Relaxed structures: BeBr2

In BeBr2, one Br atom in 20 was replaced by Cl or Se. All runs used one cell of 30 atoms, in which the atoms and the lattice relaxed.

Cl substituting for Br in BeBr2 (Ibam), 1 in 20, relaxed in PBE+D3(BJ) (GPAW):
30
Lattice="-8.2498 -2.7519 -5.2125 -8.2494 -2.7521 5.212 -2.7494 8.2543 -5.2125" pbc="T T T"
Br -8.25 1.527 -6.39
Br -11.002 3.955 -6.421
Be -17.911 2.748 -5.209
Be -15.148 2.768 -5.199
Be -12.389 2.761 -5.21
Be -9.63 2.75 -5.203
Be -6.874 2.751 -5.197
Cl -8.25 -1.678 -4.117
Br -13.748 -1.538 -4.009
Br -16.525 1.561 -3.99
Br -11.016 1.553 -3.998
Br -5.489 1.556 -3.988
Br -13.761 3.971 -4
Br -8.255 3.962 -3.998
Br -5.477 7.07 -3.986
Br -13.785 -4.277 -1.183
Br -10.999 -1.207 -1.216
Br -5.469 -1.199 -1.209
Br -13.754 1.204 -1.203
Br -8.239 1.185 -1.238
Br -2.717 1.228 -1.184
Br -11.002 4.276 -1.229
Br -5.525 4.315 -1.203
Be -12.368 0.002 0
Be -9.615 -0.005 -0.014
Be -6.861 -0.002 -0.012
Be -4.104 0.015 0.008
Be -1.341 0 0.005
Br -8.238 -1.208 1.197
Br -10.984 1.208 1.199

Se substituting for Br in BeBr2 (Ibam), 1 in 20, spin-polarized, relaxed in PBE+D3(BJ) (GPAW):
30
Lattice="-8.2563 -2.7407 -5.2968 -8.254 -2.6811 5.2605 -2.7513 8.0982 -5.2305" pbc="T T T"
Br -10.968 3.81 -6.471
Br -8.263 1.309 -6.339
Be -15.159 2.692 -5.284
Be -12.403 2.66 -5.258
Be -17.924 2.762 -5.322
Be -9.646 2.607 -5.196
Be -6.871 2.602 -5.199
Se -8.254 -1.372 -4.164
Br -13.741 -1.543 -4.071
Br -16.568 1.533 -4.067
Br -13.772 3.883 -4.067
Br -11.063 1.457 -4.003
Br -5.452 1.451 -4.009
Br -8.257 3.815 -4.015
Br -5.434 6.946 -4.032
Br -13.729 -4.211 -1.324
Br -2.788 1.214 -1.273
Br -11.007 4.251 -1.254
Br -10.988 -1.191 -1.228
Br -5.492 -1.22 -1.181
Br -13.815 1.127 -1.212
Br -8.229 1.216 -1.199
Br -5.52 4.209 -1.18
Be -1.338 0.087 -0.052
Be -12.376 -0.015 -0.005
Be -9.622 0.019 -0.009
Be -6.865 0.001 0.014
Be -4.103 0.009 -0.001
Br -8.262 -1.188 1.218
Br -11.014 1.227 1.182
